Relaxed structures: Co2AlO4

In Co2AlO4, one Co atom in 8 (4-fold site) was replaced by Cu or Zn. All runs used one cell of 28 atoms, in which the atoms and the lattice relaxed.

Co2AlO4 (Imma), spin-polarized, relaxed in PBE (VASP):
{"group": "Imma", "cell": {"a": 5.736, "b": 5.756, "c": 8.133}, "sites": [["Al", "4d", 0.25, 0.25, 0.75], ["Co", "4a", 0, 0, 0], ["Co", "4e", 0, 0.25, 0.376], ["O", "8h", 0, 0.0287, 0.7605], ["O", "8i", 0.2254, 0.25, 0.9852]]}

Cu substituting for Co (4-fold site) in Co2AlO4 (Imma), 1 in 8, spin-polarized, relaxed in PBE (VASP):
28
Lattice="-5.7384 0 0 0 -5.75 0 0 0 8.1495" pbc="T T T"
Co 0 -5.747 0.013
Co 0 -2.879 0.013
O -4.471 -4.313 0.142
O -1.268 -4.313 0.142
Co -2.869 -1.438 1.001
O 0 -5.591 1.959
Al -4.303 -4.313 2.035
Al -1.435 -4.313 2.035
O 0 -3.034 1.959
O -2.869 -5.588 2.121
O -2.869 -3.037 2.121
Co 0 -1.438 3.067
O -4.167 -4.313 3.953
O -1.572 -4.313 3.953
Co -2.869 -2.87 4.071
Co -2.869 -0.005 4.071
O -4.167 -1.438 4.184
O -1.571 -1.438 4.184
Co 0 -4.313 5.103
O -2.869 -2.695 5.992
O -2.869 -0.18 5.992
Al -4.297 -1.438 6.113
Al -1.441 -1.438 6.113
O 0 -2.709 6.205
O 0 -0.166 6.205
Cu -2.869 -4.313 7.127
O -4.438 -1.438 8.033
O -1.3 -1.438 8.033

Zn substituting for Co (4-fold site) in Co2AlO4 (Imma), 1 in 8, spin-polarized, relaxed in PBE (VASP):
28
Lattice="-5.7372 0 0 0 -5.7707 0 0 0 8.1402" pbc="T T T"
Co 0 -2.88 0.008
Co 0 -0.005 0.008
O -4.455 -4.328 0.138
O -1.282 -4.328 0.138
Co -2.869 -1.443 1.019
O 0 -5.608 1.955
Al -4.305 -4.328 2.034
Al -1.433 -4.328 2.034
O 0 -3.048 1.955
O -2.869 -5.604 2.124
O -2.869 -3.052 2.124
Co 0 -1.443 3.061
O -4.16 -4.328 3.949
O -1.577 -4.328 3.949
Co -2.869 -2.884 4.062
Co -2.869 -0.002 4.062
O -4.161 -1.443 4.183
O -1.576 -1.443 4.183
Co 0 -4.328 5.08
O -2.869 -2.703 6.01
O -2.869 -0.182 6.01
Al -4.302 -1.443 6.104
Al -1.436 -1.443 6.104
O 0 -2.72 6.195
O 0 -0.166 6.195
Zn -2.869 -4.328 7.091
O -4.445 -1.443 8.023
O -1.292 -1.443 8.023
